Relaxed structures: SnGe3Te4

In SnGe3Te4, one Sn atom in 4 was replaced by Sb, Tl or Bi. All runs used one cell of 32 atoms, in which the atoms and the lattice relaxed.

SnGe3Te4 (R3m), relaxed in vdW-DF3-opt1 (Quantum ESPRESSO):
{"group": "R3m", "cell": {"a": 8.515, "c": 10.876}, "sites": [["Ge", "9b", 0.1671, 0.3341, 0.3263], ["Sn", "3a", 0, 0, 0.0088], ["Te", "3a", 0, 0, 0.525], ["Te", "9b", 0.1689, 0.3379, 0.8571]]}

Sb substituting for Sn in SnGe3Te4 (R3m), 1 in 4, relaxed in r2SCAN (our DFT code):
{"group": "R3m", "cell": {"a": 16.961, "c": 11.429}, "sites": [["Ge", "9b", 0.0834, 0.1668, 0.654], ["Ge", "9b", 0.1656, 0.0828, 0.3202], ["Ge", "18c", 0.0003, 0.2503, 0.9864], ["Sb", "3a", 0, 0, 0.0109], ["Sn", "9b", 0.0005, 0.5003, 0.0122], ["Te", "3a", 0, 0, 0.5278], ["Te", "9b", 0.0812, 0.1624, 0.1928], ["Te", "9b", 0.1669, 0.3338, 0.8615], ["Te", "9b", 0.1702, 0.0851, 0.8586], ["Te", "18c", 0.0018, 0.2513, 0.5302]]}

Sb substituting for Sn in SnGe3Te4 (R3m), 1 in 4, relaxed in PBEsol (our DFT code):
{"group": "R3m", "cell": {"a": 16.838, "c": 10.838}, "sites": [["Ge", "9b", 0.083, 0.1661, 0.6613], ["Ge", "9b", 0.1669, 0.0835, 0.3287], ["Ge", "18c", 0.0013, 0.2511, 0.9939], ["Sb", "3a", 0, 0, 0.0113], ["Sn", "9b", 0.001, 0.5005, 0.0129], ["Te", "3a", 0, 0, 0.523], ["Te", "9b", 0.0816, 0.1633, 0.1875], ["Te", "9b", 0.1668, 0.3336, 0.8569], ["Te", "9b", 0.1688, 0.0844, 0.853], ["Te", "18c", 0.0011, 0.2509, 0.5229]]}

Sb substituting for Sn in SnGe3Te4 (R3m), 1 in 4, relaxed in vdW-DF3-opt1 (Quantum ESPRESSO):
{"group": "R3m", "cell": {"a": 16.935, "c": 10.973}, "sites": [["Ge", "9b", 0.0831, 0.1661, 0.6596], ["Ge", "9b", 0.1668, 0.0834, 0.3271], ["Ge", "18c", 0.0012, 0.2511, 0.9922], ["Sb", "3a", 0, 0, 0.0114], ["Sn", "9b", 0.0008, 0.5004, 0.013], ["Te", "3a", 0, 0, 0.524], ["Te", "9b", 0.0816, 0.1633, 0.1889], ["Te", "9b", 0.1669, 0.3337, 0.8578], ["Te", "9b", 0.169, 0.0845, 0.8542], ["Te", "18c", 0.0012, 0.251, 0.5242]]}

Sb substituting for Sn in SnGe3Te4 (R3m), 1 in 4, relaxed in HSE06 (our DFT code):
{"group": "R3m", "cell": {"a": 16.941, "c": 11.261}, "sites": [["Ge", "9b", 0.0835, 0.1671, 0.6558], ["Ge", "9b", 0.1655, 0.0828, 0.3221], ["Ge", "18c", 0.0002, 0.2504, 0.9883], ["Sb", "3a", 0, 0, 0.0096], ["Sn", "9b", 0.0006, 0.5003, 0.011], ["Te", "3a", 0, 0, 0.5267], ["Te", "9b", 0.0809, 0.1618, 0.1914], ["Te", "9b", 0.167, 0.334, 0.86], ["Te", "9b", 0.1701, 0.085, 0.8582], ["Te", "18c", 0.0021, 0.2514, 0.529]]}

Tl substituting for Sn in SnGe3Te4 (R3m), 1 in 4, relaxed in r2SCAN (our DFT code):
{"group": "R3m", "cell": {"a": 16.962, "c": 11.552}, "sites": [["Ge", "9b", 0.0834, 0.1668, 0.6536], ["Ge", "9b", 0.1668, 0.0834, 0.3214], ["Ge", "18c", 0.0854, 0.4168, 0.6496], ["Sn", "9b", 0.1668, 0.3337, 0.3441], ["Te", "3a", 0, 0, 0.53], ["Te", "9b", 0.0823, 0.1645, 0.2006], ["Te", "9b", 0.1667, 0.3335, 0.862], ["Te", "9b", 0.1723, 0.0862, 0.8566], ["Te", "18c", 0.0017, 0.2503, 0.5299], ["Tl", "3a", 0, 0, 0.0135]]}

Tl substituting for Sn in SnGe3Te4 (R3m), 1 in 4, relaxed in PBEsol (our DFT code):
{"group": "R3m", "cell": {"a": 16.902, "c": 10.795}, "sites": [["Ge", "9b", 0.083, 0.1661, 0.6619], ["Ge", "9b", 0.1667, 0.0834, 0.3281], ["Ge", "18c", 0.084, 0.4168, 0.6599], ["Sn", "9b", 0.001, 0.5005, 0.0106], ["Te", "3a", 0, 0, 0.5247], ["Te", "9b", 0.0825, 0.165, 0.191], ["Te", "9b", 0.1667, 0.3335, 0.8579], ["Te", "9b", 0.1718, 0.0859, 0.8525], ["Te", "18c", 0.0013, 0.2504, 0.523], ["Tl", "3a", 0, 0, 0.008]]}

Tl substituting for Sn in SnGe3Te4 (R3m), 1 in 4, relaxed in vdW-DF3-opt1 (Quantum ESPRESSO):
{"group": "R3m", "cell": {"a": 16.968, "c": 10.992}, "sites": [["Ge", "9b", 0.0831, 0.1662, 0.6596], ["Ge", "9b", 0.1667, 0.0834, 0.326], ["Ge", "18c", 0.0842, 0.4167, 0.6576], ["Sn", "9b", 0.0006, 0.5003, 0.0111], ["Te", "3a", 0, 0, 0.5259], ["Te", "9b", 0.0826, 0.1653, 0.1928], ["Te", "9b", 0.1667, 0.3334, 0.8591], ["Te", "9b", 0.1716, 0.0858, 0.8537], ["Te", "18c", 0.0012, 0.2503, 0.5246], ["Tl", "3a", 0, 0, 0.0099]]}

Tl substituting for Sn in SnGe3Te4 (R3m), 1 in 4, relaxed in HSE06 (our DFT code):
{"group": "R3m", "cell": {"a": 16.914, "c": 11.434}, "sites": [["Ge", "9b", 0.0834, 0.1669, 0.6556], ["Ge", "9b", 0.1664, 0.0832, 0.3233], ["Ge", "18c", 0.0847, 0.4162, 0.6516], ["Sn", "9b", 0.0005, 0.5003, 0.0098], ["Te", "3a", 0, 0, 0.5288], ["Te", "9b", 0.0818, 0.1636, 0.1988], ["Te", "9b", 0.167, 0.334, 0.8606], ["Te", "9b", 0.173, 0.0865, 0.8563], ["Te", "18c", 0.0016, 0.2503, 0.5291], ["Tl", "3a", 0, 0, 0.0094]]}

Bi substituting for Sn in SnGe3Te4 (R3m), 1 in 4, relaxed in r2SCAN (our DFT code):
{"group": "R3m", "cell": {"a": 16.975, "c": 11.536}, "sites": [["Bi", "3a", 0, 0, 0.0106], ["Ge", "9b", 0.0835, 0.167, 0.6532], ["Ge", "9b", 0.1663, 0.0831, 0.3215], ["Ge", "18c", 0.083, 0.4163, 0.6515], ["Sn", "9b", 0.0005, 0.5002, 0.0118], ["Te", "3a", 0, 0, 0.5288], ["Te", "9b", 0.0812, 0.1624, 0.1962], ["Te", "9b", 0.167, 0.334, 0.862], ["Te", "9b", 0.1725, 0.0863, 0.8569], ["Te", "18c", 0.0017, 0.2511, 0.5305]]}

Bi substituting for Sn in SnGe3Te4 (R3m), 1 in 4, relaxed in PBEsol (our DFT code):
{"group": "R3m", "cell": {"a": 16.851, "c": 10.911}, "sites": [["Bi", "3a", 0, 0, 0.0095], ["Ge", "9b", 0.0832, 0.1663, 0.6609], ["Ge", "9b", 0.1674, 0.0837, 0.3299], ["Ge", "18c", 0.0012, 0.2513, 0.9933], ["Sn", "9b", 0.0012, 0.5006, 0.0122], ["Te", "3a", 0, 0, 0.524], ["Te", "9b", 0.0819, 0.1638, 0.1904], ["Te", "9b", 0.1668, 0.3337, 0.8577], ["Te", "9b", 0.1713, 0.0856, 0.8508], ["Te", "18c", 0.0012, 0.251, 0.5229]]}

Bi substituting for Sn in SnGe3Te4 (R3m), 1 in 4, relaxed in vdW-DF3-opt1 (Quantum ESPRESSO):
{"group": "R3m", "cell": {"a": 16.942, "c": 11.056}, "sites": [["Bi", "3a", 0, 0, 0.0104], ["Ge", "9b", 0.0832, 0.1664, 0.659], ["Ge", "9b", 0.1673, 0.0836, 0.3282], ["Ge", "18c", 0.001, 0.2511, 0.9914], ["Sn", "9b", 0.001, 0.5005, 0.0125], ["Te", "3a", 0, 0, 0.5249], ["Te", "9b", 0.0819, 0.1638, 0.1916], ["Te", "9b", 0.1669, 0.3338, 0.8586], ["Te", "9b", 0.1712, 0.0856, 0.8523], ["Te", "18c", 0.0011, 0.251, 0.5243]]}

Bi substituting for Sn in SnGe3Te4 (R3m), 1 in 4, relaxed in HSE06 (our DFT code):
{"group": "R3m", "cell": {"a": 16.945, "c": 11.382}, "sites": [["Bi", "3a", 0, 0, 0.0096], ["Ge", "9b", 0.0837, 0.1674, 0.655], ["Ge", "9b", 0.1659, 0.083, 0.3234], ["Ge", "18c", 0.0831, 0.4162, 0.6533], ["Sn", "9b", 0.0008, 0.5004, 0.011], ["Te", "3a", 0, 0, 0.5278], ["Te", "9b", 0.0809, 0.1618, 0.1946], ["Te", "9b", 0.1671, 0.3342, 0.8608], ["Te", "9b", 0.1726, 0.0863, 0.8557], ["Te", "18c", 0.0019, 0.2512, 0.5295]]}
